Trigonal Li2Co3TaO8 from first principles

This crystal was modelled from Li2Co3NbO8 (R-3m) by replacing Nb by Ta.

How was it computed?
The geometry is from PBEsol (VASP, 520 eV cutoff) under symmetry constraints. Single-point runs followed with r2SCAN (GPAW) and BLYP (Quantum ESPRESSO). Values from the machine-learned potential MACE-MPA-0 follow a separate relaxation.

Computing times, on virtual CPUs of a shared server
Method | k-points | One run
PBEsol (VASP) | 6×6×6 | not given
r2SCAN (GPAW) | 6×6×6 | 7.6 min on 4 CPUs
MACE-MPA-0 | n/a | under 1 s on 1 CPU
One run is the wall time to compute the 14-atom cell from scratch, at fixed geometry with those k-points, plus any analysis of its bands, orbitals and charges, which differs between methods.

The properties listed below are for a state with no moment on Co.

Where are the atoms?
data_Li2Co3TaO8
_symmetry_space_group_name_H-M 'R-3m'
_symmetry_Int_Tables_number 166
_cell_length_a 5.77
_cell_length_b 5.77
_cell_length_c 13.868
_cell_angle_alpha 90
_cell_angle_beta 90
_cell_angle_gamma 120
loop_
_atom_site_label
_atom_site_fract_x
_atom_site_fract_y
_atom_site_fract_z
Li1 0 0 0.1223
O1 0.1784 0.3568 0.076
O2 0 0 0.2663
Co1 0 0.5 0
Ta1 0 0 0.5

Li has 4 O at 1.90 to 2.00 Å; Ta has 6 O at 1.99 Å; Co has 6 O at 1.91 to 1.92 Å.

What does the calculation predict?
Property | Method and value
Band gap (eV) | PBEsol gives 0.83, r2SCAN gives 1.76, BLYP gives 1.14
Formation energy (eV/atom) | PBEsol gives −1.811
Volume per atom (Å³) | PBEsol gives 9.52, MACE-MPA-0 gives 10.23
Bulk modulus (GPa) | PBEsol gives 149, MACE-MPA-0 gives 84
Shear modulus (GPa) | PBEsol gives 64, MACE-MPA-0 gives 46

In PBEsol the gap is direct; the valence edge is mainly Co d and O p; the conduction edge is mainly Co d. In Quantum ESPRESSO, PBEsol gives a band gap of 0.95 eV.

What is known of its stability?
At 0 K, MACE-MPA-0 finds no imaginary vibration at the zone centre.